Relaxed structures: TaWMo2Se8

In TaWMo2Se8, every Se atom was replaced by S or Te. Each began in the structure of TaWMo2Se8, and the atoms and the lattice relaxed within its symmetry.

TaWMo2Se8 (P3m1), relaxed in rev-vdW-DF2 (VASP):
{"group": "P3m1", "cell": {"a": 3.341, "c": 25.956}, "sites": [["Mo", "1a", 0, 0, 0.3753], ["Mo", "1c", "2/3", "1/3", 0.6244], ["Se", "1a", 0, 0, 0.0612], ["Se", "1a", 0, 0, 0.1901], ["Se", "1a", 0, 0, 0.5603], ["Se", "1a", 0, 0, 0.6885], ["Se", "1c", "2/3", "1/3", 0.3112], ["Se", "1c", "2/3", "1/3", 0.4394], ["Se", "1c", "2/3", "1/3", 0.8084], ["Se", "1c", "2/3", "1/3", 0.9409], ["Ta", "1a", 0, 0, 0.8746], ["W", "1c", "2/3", "1/3", 0.1257]]}

TaWMo2S8 (P3m1), relaxed in rev-vdW-DF2 (VASP):
{"group": "P3m1", "cell": {"a": 3.207, "c": 24.558}, "sites": [["Mo", "1a", 0, 0, 0.3753], ["Mo", "1c", "2/3", "1/3", 0.6244], ["S", "1a", 0, 0, 0.0619], ["S", "1a", 0, 0, 0.1893], ["S", "1a", 0, 0, 0.5611], ["S", "1a", 0, 0, 0.6877], ["S", "1c", "2/3", "1/3", 0.312], ["S", "1c", "2/3", "1/3", 0.4387], ["S", "1c", "2/3", "1/3", 0.8092], ["S", "1c", "2/3", "1/3", 0.94], ["Ta", "1a", 0, 0, 0.8746], ["W", "1c", "2/3", "1/3", 0.1256]]}

TaWMo2S8 (P3m1), held on the lattice of TaWMo2Se8, relaxed in rev-vdW-DF2 (VASP):
{"group": "P3m1", "cell": {"a": 3.341, "c": 25.96}, "sites": [["Mo", "1a", 0, 0, 0.3756], ["Mo", "1c", "2/3", "1/3", 0.6253], ["S", "1a", 0, 0, 0.0659], ["S", "1a", 0, 0, 0.1833], ["S", "1a", 0, 0, 0.5668], ["S", "1a", 0, 0, 0.6838], ["S", "1c", "2/3", "1/3", 0.317], ["S", "1c", "2/3", "1/3", 0.4341], ["S", "1c", "2/3", "1/3", 0.8142], ["S", "1c", "2/3", "1/3", 0.9348], ["Ta", "1a", 0, 0, 0.8745], ["W", "1c", "2/3", "1/3", 0.1246]]}
